Hexagonal SrInBi from first principles

This crystal was modelled from SrAgBi (P63/mmc) by replacing Ag by In.

PBE: plane-wave DFT (VASP), gave the structure
PET-OMAD-S: machine-learned potential, relaxed for itself

Computing times, on virtual CPUs of a shared server
Method | k-points | One run
PBE (VASP) | 9×9×4 | 4.5 min on 1 CPU
LAK (VASP) | 9×9×4 | 12 min on 2 CPUs
PET-OMAD-S | n/a | under 1 s on 1 CPU
One run is the wall time to compute the 6-atom cell from scratch, at fixed geometry with those k-points, plus any analysis of its bands, orbitals and charges, which differs between methods.

The cell's proportions changed by 29% as it relaxed. A machine-learned potential finds that this structure, once disturbed, distorts and gains at least 39 meV per atom. The density of states is a broadened average over interpolated bands, and can be 20% or more from the value at the Fermi level itself.

Method | Formation energy (eV/atom) | Volume per atom (Å³) | Density of states at E_F (states/eV per atom)
PBE | −0.468 | 34.14 | 0.38
PET-OMAD-S | −0.502 | 31.95 | n/a

It has no band gap in PBE, and the states at the Fermi level are mainly In p, Bi p and Sr d.

At 0 K, PET-OMAD-S finds it unstable, with imaginary vibration at the zone centre (down to 30i cm⁻¹).

The crystal is hexagonal (P63/mmc). Its primitive cell in POSCAR format:
SrInBi
1.0
5.5554 0 0
-2.7777 4.8111 0
0 0 7.6635
Sr In Bi
2 2 2
Direct
0 0 0
0 0 0.5
0.3333 0.6667 0.25
0.6667 0.3333 0.75
0.3333 0.6667 0.75
0.6667 0.3333 0.25